Crystal record: HfPdSi (F-43m)

The starting structure is that of TiPtGe (F-43m), with Ti replaced by Hf and Pt replaced by Pd and Ge replaced by Si.

We optimised the atoms and lattice with plane-wave PBEsol in VASP, keeping the symmetry. We then ran G0W0@PBEsol (VASP) on the result. For comparison we relaxed it with the machine-learned potential PET-OMAD-S.

Computing times, on virtual CPUs of a shared Intel Xeon server
Method | k-points | One run
PBEsol (VASP) | 9×9×9 | 9.5 s on 1 CPU
r2SCAN (VASP) | 9×9×9 | 35 s on 1 CPU
HSE03 (VASP) | 5×5×5 | 4.1 min on 1 CPU
G0W0@PBEsol (VASP) | 4×4×4 | 16 min on 1 CPU
PET-OMAD-S | n/a | under 1 s on 1 CPU
One run is the wall time to compute the 3-atom cell from scratch, at fixed geometry with those k-points, plus any analysis of its bands, orbitals and charges, which differs between methods.

The G0W0@PBEsol gap is rough, as its k-mesh is coarse. For the thermal conductivity, force constants were fitted to randomly displaced supercells, with k-meshes of their own, for the phonons' Boltzmann equation with three-phonon, four-phonon and isotope scattering. The crystal is perfect, ordered and at its 0 K volume, and conduction by electrons is left out. With PBEsol, half of 51 measured crystals came within a fifth and nine in ten within a factor of 1.7, not counting the softest and most anharmonic, for which no value is given. A learned potential lacks long-range dipole forces, and is typically 10 to 25% from DFT.

The crystal is cubic, F-43m (No. 216), with a = 5.999 Å. Its sites are Si 4b (0, 0, 1/2); Pd 4d (1/4, 1/4, 3/4); Hf 4a (0, 0, 0).

At 0 K, PBEsol finds no imaginary vibration at the zone centre.

Property | PBEsol | G0W0@PBEsol | PET-OMAD-S
Band gap (eV) | 0.71 | 1.02 | n/a
Formation energy (eV/atom) | −0.788 | n/a | −0.769
Volume per atom (Å³) | 17.99 | n/a | 18.00
Mean lattice thermal conductivity at 300 K (W/(m K)) | 41.4 | n/a | 35.5
Mean static permittivity | 21.1 | n/a | n/a
Bulk modulus (GPa) | 160 | n/a | 169

In PBEsol the gap is indirect; the valence edge is mainly Hf d and Pd p; the conduction edge is mainly Pd d and Hf d.